Crystal record: Sr2N2S (C2/c)

This crystal was modelled from Ca2N2S (C2/c) by replacing Ca by Sr.

VASP relaxed the cell in r2SCAN, with PBE PAW potentials (N, S, Sr_sv), a 520 eV cutoff, Gaussian smearing of 0.1 eV. A copy was also relaxed with PBEsol (Quantum ESPRESSO) and the machine-learned potential PET-OMat-S.

Computing times, on virtual CPUs of a shared Intel Xeon server
Method | k-points | One run
r2SCAN (VASP) | 8×8×5 | not given
r2SCAN (GPAW) | 8×8×5 | 30 min on 8 CPUs
PBEsol (Quantum ESPRESSO) | 8×8×5 | not given
PET-OMat-S | n/a | under 1 s on 1 CPU
One run is the wall time to compute the 10-atom cell from scratch, at fixed geometry with those k-points, plus any analysis of its bands, orbitals and charges, which differs between methods.

The formation energy's elemental references include the S8 molecule. The density of states is a broadened average over interpolated bands, and can be 20% or more from the value at the Fermi level itself.

The crystal is monoclinic (C2/c). Its primitive cell in POSCAR format:
Sr2N2S
1.0
7.1088 -2.0753 0.1755
7.1088 2.0753 0.1755
-1.7843 0 6.9008
N S Sr
4 2 4
Direct
0.0851 0.3696 0.0302
0.9149 0.6304 0.9698
0.6304 0.9149 0.4698
0.3696 0.0851 0.5302
0.2292 0.7708 0.75
0.7708 0.2292 0.25
0.8479 0.409 0.6405
0.1521 0.591 0.3595
0.591 0.1521 0.8595
0.409 0.8479 0.1405

At 0 K, PET-OMat-S finds no imaginary vibration in a supercell of 80 atoms.

Property | r2SCAN | PBEsol | PET-OMat-S
Formation energy (eV/atom) | −1.301 | −1.204 | −1.153
Volume per atom (Å³) | 20.49 | 19.71 | 21.05
Bulk modulus (GPa) | n/a | n/a | 47
Density of states within 0.4 eV of E_F (states/eV per atom) | 0.59 | 0.56 | n/a

It has no band gap in r2SCAN, and the states at the Fermi level are mainly N p.